Relaxed structures: HgCl

The crystal structure of HgCl was changed from I4/mmm to rocksalt or CsCl type. The composition was held, and the atoms and the lattice relaxed within each structure's symmetry.

HgCl (I4/mmm), relaxed in rev-vdW-DF2 (VASP):
{"group": "I4/mmm", "cell": {"a": 4.461, "c": 11.081}, "sites": [["Cl", "4e", 0, 0, 0.3407], ["Hg", "4e", 0, 0, 0.1171]]}

HgCl (I4/mmm), relaxed in r2SCAN+rVV10 (VASP):
{"group": "I4/mmm", "cell": {"a": 4.415, "c": 11.062}, "sites": [["Cl", "4e", 0, 0, 0.3391], ["Hg", "4e", 0, 0, 0.1162]]}

HgCl (Fm-3m), unstable to distortion according to a learned potential, relaxed in r2SCAN+D3(BJ) (VASP) (doubtful):
{"group": "Fm-3m", "cell": {"a": 5.902}, "sites": [["Cl", "4b", 0, 0, 0.5], ["Hg", "4a", 0, 0, 0]]}

HgCl (Fm-3m), unstable to distortion according to a learned potential, relaxed in rev-vdW-DF2 (VASP):
{"group": "Fm-3m", "cell": {"a": 5.934}, "sites": [["Cl", "4b", 0, 0, 0.5], ["Hg", "4a", 0, 0, 0]]}

HgCl (Fm-3m), unstable to distortion according to a learned potential, relaxed in PBEsol+D3(BJ) (GPAW):
{"group": "Fm-3m", "cell": {"a": 5.779}, "sites": [["Cl", "4b", 0, 0, 0.5], ["Hg", "4a", 0, 0, 0]]}

HgCl (Pm-3m), unstable to distortion according to a learned potential, relaxed in r2SCAN+D3(BJ) (VASP):
{"group": "Pm-3m", "cell": {"a": 3.582}, "sites": [["Cl", "1b", 0.5, 0.5, 0.5], ["Hg", "1a", 0, 0, 0]]}

HgCl (Pm-3m), unstable to distortion according to a learned potential, relaxed in rev-vdW-DF2 (VASP):
{"group": "Pm-3m", "cell": {"a": 3.597}, "sites": [["Cl", "1b", 0.5, 0.5, 0.5], ["Hg", "1a", 0, 0, 0]]}

HgCl (Pm-3m), unstable to distortion according to a learned potential, relaxed in PBEsol+D3(BJ) (GPAW):
{"group": "Pm-3m", "cell": {"a": 3.494}, "sites": [["Cl", "1b", 0.5, 0.5, 0.5], ["Hg", "1a", 0, 0, 0]]}

HgCl (Pm-3m), unstable to distortion according to a learned potential, relaxed in r2SCAN+rVV10 (VASP):
{"group": "Pm-3m", "cell": {"a": 3.578}, "sites": [["Cl", "1b", 0.5, 0.5, 0.5], ["Hg", "1a", 0, 0, 0]]}
